Relaxed structures: TiSnSe4

In TiSnSe4, one Ti atom in 6 was replaced by Sb or Ta. All runs used one cell of 36 atoms, in which the atoms and the lattice relaxed.

TiSnSe4 (P-3m1), relaxed in r2SCAN+D3(BJ)+SOC (our DFT code):
{"group": "P-3m1", "cell": {"a": 3.697, "c": 24.54}, "sites": [["Se", "2d", "1/3", "2/3", 0.0608], ["Se", "2d", "1/3", "2/3", 0.3041], ["Se", "2d", "1/3", "2/3", 0.5643], ["Se", "2d", "1/3", "2/3", 0.8207], ["Sn", "2c", 0, 0, 0.3699], ["Ti", "2c", 0, 0, 0.12]]}

Sb substituting for Ti in TiSnSe4 (P-3m1), 1 in 6, relaxed in r2SCAN+D3(BJ) (our DFT code):
{"group": "P31m", "cell": {"a": 6.469, "c": 24.401}, "sites": [["Sb", "1a", 0, 0, 0.1191], ["Se", "3c", 0, 0.3332, 0.3052], ["Se", "3c", 0, 0.3334, 0.82], ["Se", "3c", 0, 0.3336, 0.5648], ["Se", "3c", 0, 0.354, 0.0583], ["Se", "3c", 0, 0.6478, 0.181], ["Se", "3c", 0, 0.6666, 0.4366], ["Se", "3c", 0, 0.6668, 0.9378], ["Se", "3c", 0, 0.6668, 0.6961], ["Sn", "1a", 0, 0, 0.3709], ["Sn", "1a", 0, 0, 0.6303], ["Sn", "2b", "1/3", "2/3", 0.3709], ["Sn", "2b", "1/3", "2/3", 0.6305], ["Ti", "1a", 0, 0, 0.8789], ["Ti", "2b", "1/3", "2/3", 0.1201], ["Ti", "2b", "1/3", "2/3", 0.8791]]}

Sb substituting for Ti in TiSnSe4 (P-3m1), 1 in 6, relaxed in rVV10 (our DFT code):
{"group": "P31m", "cell": {"a": 6.623, "c": 23.945}, "sites": [["Sb", "1a", 0, 0, 0.1186], ["Se", "3c", 0, 0.3313, 0.302], ["Se", "3c", 0, 0.3331, 0.5611], ["Se", "3c", 0, 0.3333, 0.8189], ["Se", "3c", 0, 0.3634, 0.0571], ["Se", "3c", 0, 0.6397, 0.1837], ["Se", "3c", 0, 0.665, 0.4394], ["Se", "3c", 0, 0.6665, 0.6985], ["Se", "3c", 0, 0.6667, 0.9394], ["Sn", "1a", 0, 0, 0.3713], ["Sn", "1a", 0, 0, 0.6298], ["Sn", "2b", "1/3", "2/3", 0.3702], ["Sn", "2b", "1/3", "2/3", 0.6297], ["Ti", "1a", 0, 0, 0.8791], ["Ti", "2b", "1/3", "2/3", 0.1216], ["Ti", "2b", "1/3", "2/3", 0.879]]}

Sb substituting for Ti in TiSnSe4 (P-3m1), 1 in 6, relaxed in r2SCAN+D3(BJ)+SOC (our DFT code):
{"group": "P31m", "cell": {"a": 6.468, "c": 24.414}, "sites": [["Sb", "1a", 0, 0, 0.1191], ["Se", "3c", 0, 0.333, 0.3053], ["Se", "3c", 0, 0.3334, 0.5647], ["Se", "3c", 0, 0.3334, 0.82], ["Se", "3c", 0, 0.3545, 0.0583], ["Se", "3c", 0, 0.6473, 0.1811], ["Se", "3c", 0, 0.6663, 0.4366], ["Se", "3c", 0, 0.6667, 0.696], ["Se", "3c", 0, 0.6668, 0.9378], ["Sn", "1a", 0, 0, 0.3711], ["Sn", "1a", 0, 0, 0.6303], ["Sn", "2b", "1/3", "2/3", 0.3708], ["Sn", "2b", "1/3", "2/3", 0.6303], ["Ti", "1a", 0, 0, 0.8788], ["Ti", "2b", "1/3", "2/3", 0.1202], ["Ti", "2b", "1/3", "2/3", 0.8791]]}

Sb substituting for Ti in TiSnSe4 (P-3m1), 1 in 6, relaxed in HSE06+D3(BJ) (our DFT code):
{"group": "P31m", "cell": {"a": 6.389, "c": 23.349}, "sites": [["Sb", "1a", 0, 0, 0.119], ["Se", "3c", 0, 0.3328, 0.3021], ["Se", "3c", 0, 0.3334, 0.5619], ["Se", "3c", 0, 0.3336, 0.8182], ["Se", "3c", 0, 0.3553, 0.0563], ["Se", "3c", 0, 0.6478, 0.1833], ["Se", "3c", 0, 0.6662, 0.4388], ["Se", "3c", 0, 0.6667, 0.6986], ["Se", "3c", 0, 0.6671, 0.9408], ["Sn", "1a", 0, 0, 0.3705], ["Sn", "1a", 0, 0, 0.6302], ["Sn", "2b", "1/3", "2/3", 0.3702], ["Sn", "2b", "1/3", "2/3", 0.6302], ["Ti", "1a", 0, 0, 0.8793], ["Ti", "2b", "1/3", "2/3", 0.1203], ["Ti", "2b", "1/3", "2/3", 0.8797]]}

Ta substituting for Ti in TiSnSe4 (P-3m1), 1 in 6, relaxed in r2SCAN+D3(BJ) (our DFT code):
{"group": "P31m", "cell": {"a": 6.393, "c": 24.623}, "sites": [["Se", "3c", 0, 0.3333, 0.3047], ["Se", "3c", 0, 0.3333, 0.5644], ["Se", "3c", 0, 0.3334, 0.82], ["Se", "3c", 0, 0.3334, 0.0597], ["Se", "3c", 0, 0.6665, 0.1809], ["Se", "3c", 0, 0.6666, 0.4361], ["Se", "3c", 0, 0.6667, 0.6957], ["Se", "3c", 0, 0.6668, 0.9384], ["Sn", "1a", 0, 0, 0.3705], ["Sn", "1a", 0, 0, 0.6301], ["Sn", "2b", "1/3", "2/3", 0.3704], ["Sn", "2b", "1/3", "2/3", 0.6301], ["Ta", "1a", 0, 0, 0.1202], ["Ti", "1a", 0, 0, 0.8792], ["Ti", "2b", "1/3", "2/3", 0.1203], ["Ti", "2b", "1/3", "2/3", 0.8791]]}

Ta substituting for Ti in TiSnSe4 (P-3m1), 1 in 6, relaxed in rVV10 (our DFT code):
{"group": "P31m", "cell": {"a": 6.517, "c": 24.459}, "sites": [["Se", "3c", 0, 0.3332, 0.303], ["Se", "3c", 0, 0.3333, 0.5616], ["Se", "3c", 0, 0.3334, 0.8184], ["Se", "3c", 0, 0.3335, 0.0589], ["Se", "3c", 0, 0.6664, 0.1825], ["Se", "3c", 0, 0.6666, 0.439], ["Se", "3c", 0, 0.6667, 0.6976], ["Se", "3c", 0, 0.6668, 0.939], ["Sn", "1a", 0, 0, 0.3711], ["Sn", "1a", 0, 0, 0.6297], ["Sn", "2b", "1/3", "2/3", 0.371], ["Sn", "2b", "1/3", "2/3", 0.6297], ["Ta", "1a", 0, 0, 0.1208], ["Ti", "1a", 0, 0, 0.8787], ["Ti", "2b", "1/3", "2/3", 0.1207], ["Ti", "2b", "1/3", "2/3", 0.8786]]}

Ta substituting for Ti in TiSnSe4 (P-3m1), 1 in 6, relaxed in r2SCAN+D3(BJ)+SOC (our DFT code):
{"group": "P31m", "cell": {"a": 6.393, "c": 24.622}, "sites": [["Se", "3c", 0, 0.3333, 0.3047], ["Se", "3c", 0, 0.3333, 0.5644], ["Se", "3c", 0, 0.3334, 0.82], ["Se", "3c", 0, 0.3334, 0.0597], ["Se", "3c", 0, 0.6665, 0.181], ["Se", "3c", 0, 0.6666, 0.4361], ["Se", "3c", 0, 0.6667, 0.6957], ["Se", "3c", 0, 0.6667, 0.9384], ["Sn", "1a", 0, 0, 0.3705], ["Sn", "1a", 0, 0, 0.6301], ["Sn", "2b", "1/3", "2/3", 0.3704], ["Sn", "2b", "1/3", "2/3", 0.6301], ["Ta", "1a", 0, 0, 0.1202], ["Ti", "1a", 0, 0, 0.8792], ["Ti", "2b", "1/3", "2/3", 0.1203], ["Ti", "2b", "1/3", "2/3", 0.8792]]}

Ta substituting for Ti in TiSnSe4 (P-3m1), 1 in 6, relaxed in HSE06+D3(BJ) (VASP):
{"group": "P31m", "cell": {"a": 6.3, "c": 23.659}, "sites": [["Se", "3c", 0, 0.333, 0.3026], ["Se", "3c", 0, 0.3332, 0.8177], ["Se", "3c", 0, 0.3333, 0.5616], ["Se", "3c", 0, 0.3344, 0.0575], ["Se", "3c", 0, 0.6654, 0.1836], ["Se", "3c", 0, 0.6664, 0.4388], ["Se", "3c", 0, 0.6666, 0.6978], ["Se", "3c", 0, 0.6667, 0.9404], ["Sn", "1a", 0, 0, 0.3709], ["Sn", "1a", 0, 0, 0.6298], ["Sn", "2b", "1/3", "2/3", 0.3707], ["Sn", "2b", "1/3", "2/3", 0.6298], ["Ta", "1a", 0, 0, 0.1204], ["Ti", "1a", 0, 0, 0.8791], ["Ti", "2b", "1/3", "2/3", 0.1205], ["Ti", "2b", "1/3", "2/3", 0.8789]]}
